Crystal record: CuAgGa2S2Se2 (P1)

This crystal was modelled from AgInSSe (Cc) by replacing 50% of the Ag by Cu in an ordered pattern, then replacing In by Ga.

Method
The geometry is from r2SCAN (our DFT code, 500 eV cutoff). Single-point runs followed with G0W0@r2SCAN (VASP). Values from PBEsol (our DFT code) follow a separate relaxation.

Computing times, on virtual CPUs of a shared AMD EPYC server
Method | k-points | One run
r2SCAN (our DFT code) | 5×5×5 | 2.1 min on 1 CPU
PBEsol (our DFT code) | 5×5×5 | 75 s on 1 CPU
HLE17 (VASP) | 5×5×5 | not given
mBJ (VASP) | 5×5×5 | not given
HSE06 (VASP) | 3×3×3 | not given
PBEsol0 (VASP) | 3×3×3 | not given
G0W0@r2SCAN (VASP) | 3×3×3 | not given
evGW0@r2SCAN (VASP) | 2×2×2 | not given
One run is the wall time to compute the 8-atom cell from scratch, at fixed geometry with those k-points, plus any analysis of its bands, orbitals and charges, which differs between methods.

The G0W0@r2SCAN gap is rough, as its basis and k-mesh aren't fully converged. The formation energy's elemental references include the S8 molecule.

Structure
Triclinic, P1 (No. 1), with a = 5.643 Å, b = 5.648 Å, c = 6.685 Å, α = 114.1°, β = 114.8°, γ = 90.1°
S (0.507, 0.268, 0.765), (0.248, 0.459, 0.231)
Se (0.720, 0.994, 0.240), (0.975, 0.734, 0.763)
Cu (0.860, 0.142, 0.001)
Ag (0.145, 0.858, 0.501)
Ga (0.602, 0.362, 0.499), (0.362, 0.604, 0.999)

Properties
Band gap (eV): r2SCAN gives 0.89, G0W0@r2SCAN gives 1.33, PBEsol gives 0.43
Formation energy (eV/atom): r2SCAN gives −0.609, PBEsol gives −0.493
Volume per atom (Å³): r2SCAN gives 21.58, PBEsol gives 21.13
Bulk modulus (GPa): PBEsol gives 72

In r2SCAN the gap is direct; the valence edge is mainly Cu d, Se p and S p. The self-consistent evGW0@r2SCAN in the program VASP gives a band gap of 1.30 eV. The hybrid PBEsol0 in the program VASP disagrees on the band gap, giving 2.24 eV. The hybrid HSE06 in the program VASP disagrees on the band gap, giving 1.70 eV.

Stability
At 0 K, r2SCAN finds no imaginary vibration at the zone centre.